Computed properties of W3ZrSe8 (Pmm2)

W3ZrSe8 was built from W3MoSe8 (Pmm2; itself made from WSe2 by substitution) by replacing Mo by Zr.

Method
PBE+D3(BJ): plane-wave DFT (VASP), gave the structure
r2SCAN: meta-GGA DFT (VASP), at the PBE+D3(BJ) geometry

Computing times, on virtual CPUs of a shared server
Method | k-points | One run
PBE+D3(BJ) (VASP) | 10×3×6 | 2.9 min on 4 CPUs
r2SCAN (VASP) | 10×3×6 | 7.8 min on 4 CPUs
One run is the wall time to compute the 12-atom cell from scratch, at fixed geometry with those k-points, plus any analysis of its bands, orbitals and charges, which differs between methods.

The density of states is a broadened average over interpolated bands, and can be 20% or more from the value at the Fermi level itself.

Properties
Property | PBE+D3(BJ) | r2SCAN
Formation energy (eV/atom) | −0.654 | n/a
Volume per atom (Å³) | 20.78 | n/a
Density of states within 0.4 eV of E_F (states/eV per atom) | 0.32 | 0.26

It has no band gap in PBE+D3(BJ), and the states at the Fermi level are mainly W d and Se p.

Structure
The crystal is orthorhombic (Pmm2). Its primitive cell in extended XYZ format, in Å:
12
Lattice="-3.3529 0 0 0 12.7088 0 0 0 -5.8514" pbc="T T T"
Se -1.676 11.055 -4.807
Se 0 4.7 -3.902
Se -1.676 1.654 -4.807
Se 0 8.009 -3.902
Se 0 10.917 -2
Se -1.676 4.701 -0.974
Se 0 1.792 -2
Se -1.676 8.008 -0.974
Zr -1.676 0 -1.068
W 0 0 -3.84
W -1.676 6.354 -4.879
W 0 6.354 -1.954